Relaxed structures: IrRh2Zn

Films of IrRh2Zn with (100) faces were cut to different thicknesses. Each has the bulk's composition, and bare surfaces. The in-plane lattice was held at the bulk's, and all atoms relaxed.

The (100) surface of IrRh2Zn (I-4m2), 3.8 Å film, relaxed in r2SCAN:
8
Lattice="3.8109 0 0 0 7.5542 0 0 0 14.8949" pbc="T T F"
Zn 0 1.604 6.199
Rh 1.905 4.092 6.399
Rh 0 5.817 6.903
Ir 1.905 7.372 6.857
Rh 1.905 2.04 7.992
Ir 0 3.595 8.038
Rh 0 0.315 8.496
Zn 1.905 5.381 8.695

The (100) surface of IrRh2Zn (I-4m2), 5.7 Å film, relaxed in r2SCAN:
12
Lattice="3.8109 0 0 0 7.5542 0 0 0 16.7898" pbc="T T F"
Zn 0 1.862 6.394
Rh 1.905 3.79 6.555
Ir 1.905 7.53 6.579
Rh 0 5.693 6.654
Rh 0 0.077 8.395
Rh 1.905 1.894 8.395
Ir 0 3.729 8.395
Zn 1.905 5.652 8.395
Rh 0 5.693 10.136
Rh 1.905 3.79 10.235
Ir 1.905 7.53 10.211
Zn 0 1.862 10.396

The (100) surface of IrRh2Zn (I-4m2), 7.6 Å film, relaxed in r2SCAN:
16
Lattice="3.8109 0 0 0 7.5542 0 0 0 18.6848" pbc="T T F"
Zn 0 1.831 6.43
Rh 1.905 3.831 6.51
Rh 0 5.716 6.613
Ir 1.905 7.485 6.612
Ir 0 3.776 8.296
Rh 0 0.015 8.425
Rh 1.905 1.899 8.361
Zn 1.905 5.664 8.457
Zn 0 1.887 10.227
Rh 1.905 3.792 10.26
Rh 0 5.676 10.324
Ir 1.905 7.553 10.389
Rh 1.905 1.939 12.071
Ir 0 3.708 12.073
Rh 0 0.054 12.175
Zn 1.905 5.608 12.254
